Relaxed structures: SnSi7

A uniaxial stress strained SnSi7 along [001]. Positive strain is tensile. Indices refer to the conventional cell of the ordered crystal (P21/m). On the cubic axes of the simpler crystal in which Si and Sn aren't told apart, [001] is of the type <332>. The atoms and the rest of the lattice relaxed, so that the only stress is the imposed one.

SnSi7 (P21/m), relaxed in LDA (VASP):
{"group": "P2_1/m", "cell": {"a": 6.822, "b": 3.861, "c": 13.068, "beta": 100.03}, "sites": [["Si", "2e", 0.0781, 0.25, 0.5371], ["Si", "2e", 0.092, 0.75, 0.0285], ["Si", "2e", 0.1509, 0.75, 0.2089], ["Si", "2e", 0.1517, 0.25, 0.7226], ["Si", "2e", 0.3388, 0.75, 0.7864], ["Si", "2e", 0.34, 0.25, 0.2594], ["Si", "2e", 0.404, 0.75, 0.971], ["Sn", "2e", 0.3796, 0.25, 0.4542]]}

SnSi7 (P21/m), -1.6% uniaxial strain along [001], relaxed in LDA (VASP):
{"group": "P2_1/m", "cell": {"a": 6.855, "b": 3.87, "c": 12.859, "beta": 99.67}, "sites": [["Si", "2e", 0.0773, 0.25, 0.537], ["Si", "2e", 0.0916, 0.75, 0.0276], ["Si", "2e", 0.1509, 0.75, 0.2094], ["Si", "2e", 0.1527, 0.25, 0.7234], ["Si", "2e", 0.3388, 0.25, 0.2587], ["Si", "2e", 0.3395, 0.75, 0.7856], ["Si", "2e", 0.4044, 0.75, 0.9716], ["Sn", "2e", 0.38, 0.25, 0.4554]]}

SnSi7 (P21/m), -0.8% uniaxial strain along [001], relaxed in LDA (VASP):
{"group": "P2_1/m", "cell": {"a": 6.839, "b": 3.865, "c": 12.964, "beta": 99.83}, "sites": [["Si", "2e", 0.0777, 0.25, 0.537], ["Si", "2e", 0.0918, 0.75, 0.0281], ["Si", "2e", 0.1508, 0.75, 0.2092], ["Si", "2e", 0.1523, 0.25, 0.723], ["Si", "2e", 0.3392, 0.75, 0.786], ["Si", "2e", 0.3393, 0.25, 0.259], ["Si", "2e", 0.4042, 0.75, 0.9713], ["Sn", "2e", 0.3798, 0.25, 0.4548]]}

SnSi7 (P21/m), +0.8% uniaxial strain along [001], relaxed in LDA (VASP):
{"group": "P2_1/m", "cell": {"a": 6.805, "b": 3.857, "c": 13.173, "beta": 100.25}, "sites": [["Si", "2e", 0.0785, 0.25, 0.5372], ["Si", "2e", 0.0922, 0.75, 0.0289], ["Si", "2e", 0.151, 0.25, 0.7222], ["Si", "2e", 0.1511, 0.75, 0.2087], ["Si", "2e", 0.3385, 0.75, 0.7867], ["Si", "2e", 0.3407, 0.25, 0.2598], ["Si", "2e", 0.4038, 0.75, 0.9706], ["Sn", "2e", 0.3793, 0.25, 0.4536]]}

SnSi7 (P21/m), +1.6% uniaxial strain along [001], relaxed in LDA (VASP):
{"group": "P2_1/m", "cell": {"a": 6.788, "b": 3.853, "c": 13.278, "beta": 100.5}, "sites": [["Si", "2e", 0.0788, 0.25, 0.5373], ["Si", "2e", 0.0925, 0.75, 0.0293], ["Si", "2e", 0.1502, 0.25, 0.7219], ["Si", "2e", 0.1513, 0.75, 0.2084], ["Si", "2e", 0.338, 0.75, 0.7871], ["Si", "2e", 0.3416, 0.25, 0.2602], ["Si", "2e", 0.4035, 0.75, 0.9703], ["Sn", "2e", 0.3788, 0.25, 0.453]]}

SnSi7 (P21/m), +1.6% uniaxial strain along [001], other dimensions held, relaxed in LDA (VASP):
{"group": "P2_1/m", "cell": {"a": 6.825, "b": 3.861, "c": 13.278, "beta": 100.19}, "sites": [["Si", "2e", 0.0787, 0.25, 0.5372], ["Si", "2e", 0.0924, 0.75, 0.0292], ["Si", "2e", 0.1508, 0.75, 0.2085], ["Si", "2e", 0.1511, 0.25, 0.7221], ["Si", "2e", 0.3388, 0.75, 0.7869], ["Si", "2e", 0.3407, 0.25, 0.2602], ["Si", "2e", 0.4037, 0.75, 0.9704], ["Sn", "2e", 0.3792, 0.25, 0.4535]]}
